YMoPt2 (Amm2)

This crystal was derived from YTaPt2 (Amm2; itself made from ZrNi by substitution) by replacing Ta by Mo.

GPAW relaxed the cell in PBEsol, with GPAW's PBE PAW data sets, plane waves to 550 eV, Gaussian smearing of 0.1 eV. That geometry also served for SCAN (VASP). A copy was also relaxed with the machine-learned potential SevenNet-0.

Computing times, on virtual CPUs of a shared server
Method | k-points | One run
PBEsol (GPAW) | 8×11×11 | 2.9 min on 4 CPUs
SCAN (VASP) | 8×11×11 | not given
SevenNet-0 | n/a | under 1 s on 1 CPU
One run is the wall time to compute the 4-atom cell from scratch, at fixed geometry with those k-points, plus any analysis of its bands, orbitals and charges, which differs between methods.

A machine-learned potential finds that this structure, once disturbed, distorts and gains at least 73 meV per atom. The density of states is a broadened average over interpolated bands, and can be 20% or more from the value at the Fermi level itself. The Fermi velocity is from interpolated bands, which at times puts it 10 to 20% too low. A review of the runs doubts the density of states and mean Fermi velocity, as the average over energy may be far from the value at the Fermi level itself, and can even change the other way.

The crystal is orthorhombic (Amm2). Its primitive cell in extended XYZ format, in Å:
4
Lattice="4.5227 0 0 0 1.4797 5.2566 0 -1.4797 5.2566" pbc="T T T"
Y 2.261 0 6.87
Mo 0 0 3.715
Pt 0 0 0.831
Pt 2.261 0 9.609

Formation energy (eV/atom): PBEsol gives −0.455, SevenNet-0 gives −0.614
Volume per atom (Å³): PBEsol gives 17.59, SevenNet-0 gives 18.74
Bulk modulus (GPa): SevenNet-0 gives 162
Density of states at E_F (states/eV per atom): PBEsol gives 0.70, SCAN gives 0.58
Mean Fermi velocity (10⁵ m/s): PBEsol gives 2.7, SCAN gives 2.9

It has no band gap in PBEsol, and the states at the Fermi level are mainly Mo d and Pt d.

At 0 K, SevenNet-0 finds it unstable, with imaginary vibration in a supercell of 64 atoms (down to 51i cm⁻¹).